Relaxed structures: HfTaGeO6

Hydrostatic pressure was applied to HfTaGeO6. The atoms and the lattice relaxed at each pressure.

HfTaGeO6 (Imm2), at 5 GPa, relaxed in r2SCAN (VASP):
{"group": "Imm2", "cell": {"a": 3.498, "b": 4.952, "c": 10.408}, "sites": [["Ge", "2a", 0, 0, 0.0033], ["Hf", "2a", 0, 0, 0.6646], ["O", "4d", 0, 0.2463, 0.1674], ["O", "4d", 0, 0.247, 0.4955], ["O", "4d", 0, 0.2583, 0.8339], ["Ta", "2a", 0, 0, 0.3385]]}

HfTaGeO6 (Imm2), at 5 GPa, relaxed in PBEsol (VASP):
{"group": "Imm2", "cell": {"a": 3.49, "b": 4.942, "c": 10.388}, "sites": [["Ge", "2a", 0, 0, 0.0023], ["Hf", "2a", 0, 0, 0.6646], ["O", "4d", 0, 0.2464, 0.168], ["O", "4d", 0, 0.247, 0.4956], ["O", "4d", 0, 0.2583, 0.8341], ["Ta", "2a", 0, 0, 0.3378]]}

HfTaGeO6 (Imm2), at 10 GPa, relaxed in r2SCAN (VASP):
{"group": "Imm2", "cell": {"a": 3.48, "b": 4.92, "c": 10.332}, "sites": [["Ge", "2a", 0, 0, 0.0026], ["Hf", "2a", 0, 0, 0.6644], ["O", "4d", 0, 0.2459, 0.167], ["O", "4d", 0, 0.2488, 0.4957], ["O", "4d", 0, 0.2572, 0.8347], ["Ta", "2a", 0, 0, 0.3381]]}

HfTaGeO6 (Imm2), at 10 GPa, relaxed in PBEsol (VASP):
{"group": "Imm2", "cell": {"a": 3.471, "b": 4.91, "c": 10.314}, "sites": [["Ge", "2a", 0, 0, 0.002], ["Hf", "2a", 0, 0, 0.6644], ["O", "4d", 0, 0.2459, 0.1675], ["O", "4d", 0, 0.2486, 0.4958], ["O", "4d", 0, 0.2572, 0.8347], ["Ta", "2a", 0, 0, 0.3376]]}

HfTaGeO6 (Imm2), at 15 GPa, relaxed in r2SCAN (VASP):
{"group": "Imm2", "cell": {"a": 3.463, "b": 4.891, "c": 10.263}, "sites": [["Ge", "2a", 0, 0, 0.0022], ["Hf", "2a", 0, 0, 0.6643], ["O", "4d", 0, 0.2454, 0.1666], ["O", "4d", 0, 0.2503, 0.4959], ["O", "4d", 0, 0.2561, 0.8353], ["Ta", "2a", 0, 0, 0.3379]]}

HfTaGeO6 (Imm2), at 15 GPa, relaxed in PBEsol (VASP):
{"group": "Imm2", "cell": {"a": 3.453, "b": 4.881, "c": 10.247}, "sites": [["Ge", "2a", 0, 0, 0.0017], ["Hf", "2a", 0, 0, 0.6643], ["O", "4d", 0, 0.2454, 0.167], ["O", "4d", 0, 0.2501, 0.4959], ["O", "4d", 0, 0.2563, 0.8353], ["Ta", "2a", 0, 0, 0.3374]]}
